Crystal record: In2Sb2SeSTe4 (Cm)

In2Sb2SeSTe4 was modelled from ScSbSeTe2 (C2/m; itself made from Sb2SeTe2 by substitution) by replacing Sc by In, then replacing 50% of the Se by S in an ordered pattern.

The geometry is from r2SCAN+D3(BJ) (our DFT code, 500 eV cutoff) under symmetry constraints. Values from the hybrid HSE06+D3(BJ) (our DFT code) and rVV10 (our DFT code) follow a separate relaxation.

Computing times, on virtual CPUs of a shared Intel Xeon server
Method | k-points | One run
r2SCAN+D3(BJ) (our DFT code) | 6×3×6 | 3.2 min on 1 CPU
rVV10 (our DFT code) | 6×3×6 | 2.6 min on 1 CPU
r2SCAN+D4 (our DFT code) | 6×3×6 | 2.4 min on 1 CPU
SCAN+rVV10 (VASP) | 6×3×6 | not given
r2SCANh (VASP) | 3×2×3 | not given
HSE06+D3(BJ) (our DFT code) | 4×2×4 | 2.3 min on 2 CPUs
One run is the wall time to compute the 10-atom cell from scratch, at fixed geometry with those k-points, plus any analysis of its bands, orbitals and charges, which differs between methods. Semilocal runs correct the energies, forces and stresses of HSE06+D3(BJ) (our DFT code) for a coarse k-mesh, and a single run's time leaves them out.

Spin-orbit coupling is left out of the properties listed below, though the crystal holds Sb and Te. The formation energy's elemental references include the S8 molecule. HSE06+D3(BJ) (our DFT code): In tests on layered crystals, this functional made a layer's own lattice about 1% too small, and put the layers about 3% too close. The HSE06+D3(BJ) k-mesh is coarse, which can put its gap about 0.05 eV off.

The crystal is monoclinic (Cm). Its primitive cell in fractional coordinates:
a, b, c = 4.12, 7.325, 10.206 Å; α, β, γ = 95.78°, 101.64°, 90°
In 0.1695 0.06 0.3389
In 0.8322 0.9535 0.6643
S 0.7465 0.2058 0.493
Se 0.2533 0.7843 0.5065
Sb 0.3398 0.4363 0.6797
Sb 0.6588 0.5634 0.3175
Te 0.4195 0.135 0.8391
Te 0.0806 0.3605 0.1613
Te 0.9185 0.6348 0.8371
Te 0.5814 0.8664 0.1627

At 0 K, r2SCAN+D3(BJ) finds no imaginary vibration at the zone centre. Its r2SCAN+D3(BJ) energy of mixing from InSbSeTe2 and InSbSTe2 in the C2/m structure is +3 meV/atom.

Property | Method and value
Band gap (eV) | r2SCAN+D3(BJ) gives 0.29, HSE06+D3(BJ) gives 0.37, rVV10 gives 0.07
Formation energy (eV/atom) | r2SCAN+D3(BJ) gives −0.367, HSE06+D3(BJ) gives −0.348, rVV10 gives −0.271
Volume per atom (Å³) | r2SCAN+D3(BJ) gives 30.00, HSE06+D3(BJ) gives 27.81, rVV10 gives 31.02
Harmonic-mean electron mass (m_e) | HSE06+D3(BJ) gives 0.241

The r2SCAN+D3(BJ) gap is so narrow that the bands may be crossed or inverted.